CsSrCaO6I (R3)

CsSrCaO6I was derived from CsSr2O6I (R3) by replacing 50% of the Sr by Ca in an ordered pattern.

Method
The geometry is from r2SCAN (VASP, 520 eV cutoff) under symmetry constraints. Single-point runs followed with the hybrid HSE06 (Quantum ESPRESSO). Values from PBEsol (VASP) follow a separate relaxation.

Computing times, on virtual CPUs of a shared Intel Xeon server
Method | k-points | One run
r2SCAN (VASP) | 5×5×5 | not given
PBEsol (VASP) | 5×5×5 | not given
TPSS (Quantum ESPRESSO) | 5×5×5 | 7.5 min on 8 CPUs
HSE06 (Quantum ESPRESSO) | 3×3×3 | 11 min on 12 CPUs
HSEsol (VASP) | 3×3×3 | not given
One run is the wall time to compute the 10-atom cell from scratch, at fixed geometry with those k-points, plus any analysis of its bands, orbitals and charges, which differs between methods.

Spin-orbit coupling is left out of the properties listed below, though the crystal holds I. The formation energy's elemental references include the I2 molecule.

Properties
Band gap (eV): r2SCAN gives 3.21, HSE06 gives 4.22, PBEsol gives 2.47
Formation energy (eV/atom): r2SCAN gives −1.923, PBEsol gives −1.844
Volume per atom (Å³): r2SCAN gives 17.13, PBEsol gives 16.92
Mean static permittivity: PBEsol gives 9.4

In r2SCAN the gap is indirect; the valence edge is mainly O p; the conduction edge is mainly O p and I s. In GPAW, PBEsol gives a band gap of 2.06 eV (while in VASP it gives 2.47 eV) and a formation energy of −1.694 eV/atom (while in VASP it gives −1.844 eV/atom).

Stability
At 0 K, PBEsol finds no imaginary vibration at the zone centre. Its r2SCAN energy of mixing from CsSr2O6I and CsCa2O6I in the R3 structure is −9 meV/atom.

Structure
data_CsSrCaO6I
_symmetry_space_group_name_H-M 'R3'
_symmetry_Int_Tables_number 146
_cell_length_a 5.936
_cell_length_b 5.936
_cell_length_c 16.841
_cell_angle_alpha 90
_cell_angle_beta 90
_cell_angle_gamma 120
loop_
_atom_site_label
_atom_site_fract_x
_atom_site_fract_y
_atom_site_fract_z
O1 0.059 0.4095 0.1503
O2 0.2629 0.3872 0.2811
Ca1 0 0 0.2189
Sr1 0 0 0.7443
I1 0 0 0.5454
Cs1 0 0 0.0084